Relaxed structures: KLaZr2O6

Biaxial strain was applied to KLaZr2O6 in the (001) plane. Positive strain is tensile. The atoms and the rest of the lattice relaxed, so that the only stress is the imposed one.

KLaZr2O6 (I-42m), unstable to distortion according to a learned potential, relaxed in r2SCAN (VASP):
{"group": "I-42m", "cell": {"a": 5.746, "c": 8.416}, "sites": [["K", "2a", 0, 0, 0], ["La", "2b", 0, 0, 0.5], ["O", "4c", 0, 0.5, 0], ["O", "8i", 0.1899, 0.1899, 0.7257], ["Zr", "4d", 0, 0.5, 0.25]]}

KLaZr2O6 (I-42m), -1.2% biaxial strain in the (001) plane, relaxed in r2SCAN (VASP):
{"group": "I-42m", "cell": {"a": 5.677, "c": 8.486}, "sites": [["K", "2a", 0, 0, 0], ["La", "2b", 0, 0, 0.5], ["O", "4c", 0, 0.5, 0], ["O", "8i", 0.1874, 0.1874, 0.7254], ["Zr", "4d", 0, 0.5, 0.25]]}

KLaZr2O6 (I-42m), -1.2% biaxial strain in the (001) plane, relaxed in PBEsol (VASP):
{"group": "I-42m", "cell": {"a": 5.642, "c": 8.46}, "sites": [["K", "2a", 0, 0, 0], ["La", "2b", 0, 0, 0.5], ["O", "4c", 0, 0.5, 0], ["O", "8i", 0.1857, 0.1857, 0.7245], ["Zr", "4d", 0, 0.5, 0.25]]}

KLaZr2O6 (I-42m), -2.4% biaxial strain in the (001) plane, relaxed in r2SCAN (VASP):
{"group": "I-42m", "cell": {"a": 5.608, "c": 8.564}, "sites": [["K", "2a", 0, 0, 0], ["La", "2b", 0, 0, 0.5], ["O", "4c", 0, 0.5, 0], ["O", "8i", 0.1846, 0.1846, 0.7248], ["Zr", "4d", 0, 0.5, 0.25]]}

KLaZr2O6 (I-42m), -2.4% biaxial strain in the (001) plane, relaxed in PBEsol (VASP):
{"group": "I-42m", "cell": {"a": 5.574, "c": 8.538}, "sites": [["K", "2a", 0, 0, 0], ["La", "2b", 0, 0, 0.5], ["O", "4c", 0, 0.5, 0], ["O", "8i", 0.1829, 0.1829, 0.724], ["Zr", "4d", 0, 0.5, 0.25]]}

KLaZr2O6 (I-42m), -3.6% biaxial strain in the (001) plane, relaxed in r2SCAN (VASP):
{"group": "I-42m", "cell": {"a": 5.539, "c": 8.652}, "sites": [["K", "2a", 0, 0, 0], ["La", "2b", 0, 0, 0.5], ["O", "4c", 0, 0.5, 0], ["O", "8i", 0.1817, 0.1817, 0.7241], ["Zr", "4d", 0, 0.5, 0.25]]}

KLaZr2O6 (I-42m), -3.6% biaxial strain in the (001) plane, relaxed in PBEsol (VASP):
{"group": "I-42m", "cell": {"a": 5.505, "c": 8.627}, "sites": [["K", "2a", 0, 0, 0], ["La", "2b", 0, 0, 0.5], ["O", "4c", 0, 0.5, 0], ["O", "8i", 0.18, 0.18, 0.7232], ["Zr", "4d", 0, 0.5, 0.25]]}

KLaZr2O6 (I-42m), -3.6% biaxial strain in the (001) plane, other dimensions held, relaxed in r2SCAN (VASP):
{"group": "I-42m", "cell": {"a": 5.539, "c": 8.416}, "sites": [["K", "2a", 0, 0, 0], ["La", "2b", 0, 0, 0.5], ["O", "4c", 0, 0.5, 0], ["O", "8i", 0.182, 0.182, 0.7271], ["Zr", "4d", 0, 0.5, 0.25]]}

KLaZr2O6 (I-42m), -3.6% biaxial strain in the (001) plane, other dimensions held, relaxed in PBEsol (VASP):
{"group": "I-42m", "cell": {"a": 5.505, "c": 8.391}, "sites": [["K", "2a", 0, 0, 0], ["La", "2b", 0, 0, 0.5], ["O", "4c", 0, 0.5, 0], ["O", "8i", 0.18, 0.18, 0.7265], ["Zr", "4d", 0, 0.5, 0.25]]}
